Relaxed structures: Sr2CaMoO6

In Sr2CaMoO6 at 2 GPa, every Ca atom was replaced by Mn, Co or Zn. Each began in the structure of Sr2CaMoO6, and the atoms and the lattice relaxed at 2 GPa within its symmetry.

Sr2MnMoO6 (Fm-3m), at 2 GPa, spin-polarized, relaxed in PBEsol (Quantum ESPRESSO):
{"group": "Fm-3m", "cell": {"a": 7.68}, "sites": [["Mn", "4a", 0, 0, 0], ["Mo", "4b", 0, 0, 0.5], ["O", "24e", 0, 0, 0.2466], ["Sr", "8c", 0.25, 0.25, 0.25]]}

Sr2CoMoO6 (Fm-3m), at 2 GPa, spin-polarized, relaxed in PBEsol (Quantum ESPRESSO) (doubtful):
{"group": "Fm-3m", "cell": {"a": 7.786}, "sites": [["Co", "4a", 0, 0, 0], ["Mo", "4b", 0, 0, 0.5], ["O", "24e", 0, 0, 0.2545], ["Sr", "8c", 0.25, 0.25, 0.25]]}

Sr2ZnMoO6 (Fm-3m), at 2 GPa, relaxed in PBEsol (Quantum ESPRESSO):
{"group": "Fm-3m", "cell": {"a": 7.865}, "sites": [["Mo", "4b", 0, 0, 0.5], ["O", "24e", 0, 0, 0.2585], ["Sr", "8c", 0.25, 0.25, 0.25], ["Zn", "4a", 0, 0, 0]]}
